Relaxed structures: Bi2In2Sb2Te9

Sheets with different numbers of (001) layers were taken from layered Bi2In2Sb2Te9, stacked as in the bulk. Indices refer to the conventional cell of the ordered crystal (C2/m). Each sheet stands free in vacuum, and its atoms and in-plane lattice relaxed.

Bi2In2Sb2Te9 (C2/m), relaxed in rVV10:
{"group": "C2/m", "cell": {"a": 22.879, "b": 4.43, "c": 10.406, "beta": 103.06}, "sites": [["Bi", "4i", 0.2005, 0.5, 0.8023], ["In", "4i", 0.1308, 0.5, 0.1997], ["Sb", "4i", 0.0325, 0, 0.8002], ["Te", "2b", 0, 0.5, 0], ["Te", "4i", 0.0694, 0.5, 0.631], ["Te", "4i", 0.0936, 0, 0.3592], ["Te", "4i", 0.1632, 0, 0.0107], ["Te", "4i", 0.241, 0, 0.6359]]}

A sheet of Bi2In2Sb2Te9 (C2/m), 1 layer, relaxed in r2SCAN+D3(BJ):
15
Lattice="11.3606 0.0156 0 -0.8152 4.2103 0 0 0 20.4806" pbc="T T F"
Te 8.638 1.672 6.524
Te 4.385 3.033 6.578
Te 1.25 0.242 6.703
Bi 6.11 1.183 8.2
Sb 9.386 4.001 8.239
In 2.009 2.573 8.294
Te 3.576 0.692 10.133
Te -0.408 2.105 10.24
Te 6.969 3.533 10.347
Sb 1.16 0.225 12.242
In 8.536 1.653 12.187
Bi 4.436 3.043 12.281
Te 9.295 3.984 13.777
Te 6.16 1.193 13.902
Te 1.908 2.553 13.957

A sheet of Bi2In2Sb2Te9 (C2/m), 1 layer, relaxed in rVV10:
15
Lattice="11.5504 0.0093 0 -0.8313 4.2932 0 0 0 20.4806" pbc="T T F"
Te 8.773 1.699 6.453
Te 4.466 3.092 6.509
Te 1.272 0.246 6.618
Bi 6.216 1.204 8.17
In 2.043 2.623 8.23
Sb 9.535 4.073 8.195
Te 3.64 0.705 10.146
Te -0.416 2.147 10.24
Te 7.079 3.598 10.334
Sb 1.184 0.229 12.286
In 8.676 1.68 12.25
Bi 4.503 3.099 12.311
Te 9.448 4.056 13.863
Te 6.253 1.211 13.971
Te 1.947 2.604 14.028

A sheet of Bi2In2Sb2Te9 (C2/m), 2 layers, relaxed in r2SCAN+D3(BJ):
30
Lattice="11.3701 0.0125 0 -0.8171 4.2199 0 0 0 30.6187" pbc="T T F"
Te 8.65 1.675 6.449
Te 4.404 3.042 6.474
Te 1.245 0.241 6.613
Bi 6.117 1.184 8.107
In 2.031 2.582 8.175
Sb 9.394 4.008 8.167
Te 3.56 0.689 10.028
Te 10.959 2.122 10.161
Te 6.973 3.539 10.243
In 8.563 1.658 12.078
Sb 1.164 0.225 12.16
Bi 4.439 3.049 12.155
Te 9.294 3.989 13.696
Te 6.162 1.193 13.774
Te 1.932 2.563 13.86
Te 10.876 2.106 16.759
Te 6.645 3.476 16.845
Te 3.514 0.68 16.923
Sb 1.09 0.211 18.459
Bi 8.368 1.62 18.464
In 4.245 3.011 18.541
Te 5.834 1.13 20.375
Te 1.849 2.547 20.457
Te 9.248 3.98 20.591
In 10.776 2.087 22.444
Sb 3.413 0.661 22.452
Bi 6.69 3.484 22.512
Te 1.01 0.195 24.005
Te 8.403 1.627 24.145
Te 4.158 2.994 24.17

A sheet of Bi2In2Sb2Te9 (C2/m), 2 layers, relaxed in rVV10:
30
Lattice="11.5932 0.006 0 -0.8356 4.3156 0 0 0 30.6187" pbc="T T F"
Te 8.804 1.705 6.434
Te 4.5 3.11 6.442
Te 1.254 0.243 6.578
Bi 6.229 1.206 8.122
In 2.076 2.641 8.142
Sb 9.561 4.09 8.175
Te 3.613 0.7 10.076
Te 11.155 2.16 10.219
Te 7.09 3.612 10.27
In 8.729 1.69 12.178
Bi 4.514 3.113 12.212
Sb 1.182 0.229 12.255
Te 9.465 4.071 13.841
Te 6.261 1.212 13.88
Te 1.984 2.623 13.976
Te 11.072 2.144 16.643
Te 6.795 3.554 16.739
Te 3.591 0.695 16.778
Sb 1.117 0.216 18.363
Bi 8.542 1.654 18.407
In 4.327 3.076 18.441
Te 5.966 1.155 20.348
Te 1.901 2.607 20.4
Te 9.443 4.067 20.543
Sb 3.495 0.677 22.444
In 10.98 2.126 22.477
Bi 6.827 3.561 22.497
Te 1.044 0.202 24.041
Te 8.556 1.657 24.176
Te 4.252 3.062 24.185
